Cubic Cu6MgAl from first principles

This crystal was built from Pt3Al (I4/mcm) by replacing 50% of the Al by Mg in an ordered pattern, then replacing Pt by Cu.

Our DFT code relaxed the cell in r2SCAN, with our DFT code's soft PAW datasets, plane waves to 500 eV, Gaussian smearing of 0.1 eV. A copy was also relaxed with the hybrid HSE06 (our DFT code), PBEsol (our DFT code) and the hybrid HISS+SOC (our DFT code).

Computing times, on virtual CPUs of a shared AMD EPYC server
Method | k-points | One run
r2SCAN (our DFT code) | 9×9×9 | 34 s on 1 CPU
PBEsol (our DFT code) | 9×9×9 | 18 s on 1 CPU
r2SCAN+D3(BJ)-ATM+SOC (our DFT code) | 9×9×9 | 49 s on 1 CPU
mBEEF (VASP) | 9×9×9 | not given
HSE06 (our DFT code) | 7×7×7 | 46 s on 6 CPUs
HISS+SOC (our DFT code) | 7×7×7 | 2.4 min on 16 CPUs
One run is the wall time to compute the 8-atom cell from scratch, at fixed geometry with those k-points, plus any analysis of its bands, orbitals and charges, which differs between methods.

HSE06 tends to make a metal's bands too wide and its moments too large, so a GGA is often nearer to measurement. HISS+SOC tends to make a metal's bands too wide and its moments too large, so a GGA is often nearer to measurement. HISS is a doubly range-separated hybrid on PBE, with exact exchange only at middle range. The density of states is a broadened average over interpolated bands, and can be 20% or more from the value at the Fermi level itself.

data_Cu6MgAl
_symmetry_space_group_name_H-M 'Fm-3m'
_symmetry_Int_Tables_number 225
_cell_length_a 7.358
_cell_length_b 7.358
_cell_length_c 7.358
_cell_angle_alpha 90
_cell_angle_beta 90
_cell_angle_gamma 90
loop_
_atom_site_label
_atom_site_fract_x
_atom_site_fract_y
_atom_site_fract_z
Mg1 0 0 0
Al1 0 0 0.5
Cu1 0 0.25 0.25

Formation energy (eV/atom): r2SCAN gives −0.111, HSE06 gives −0.125, PBEsol gives −0.115
Volume per atom (Å³): r2SCAN gives 12.45, HSE06 gives 12.94, PBEsol gives 12.33, HISS+SOC gives 12.88
Bulk modulus (GPa): HSE06 gives 110, PBEsol gives 134
Density of states at E_F (states/eV per atom): r2SCAN gives 0.29, HSE06 gives 0.24, PBEsol gives 0.30, HISS+SOC gives 0.23
Shear modulus (GPa): PBEsol gives 45
Debye temperature from elasticity (K): PBEsol gives 359
Highest phonon at Γ (cm⁻¹): r2SCAN gives 332, PBEsol gives 335, HISS+SOC gives 311

It has no band gap in r2SCAN. It has none in HSE06 or HISS+SOC either. The force field EAM disagrees on the shear modulus, giving 21 GPa.

At 0 K, r2SCAN finds no imaginary vibration at the zone centre.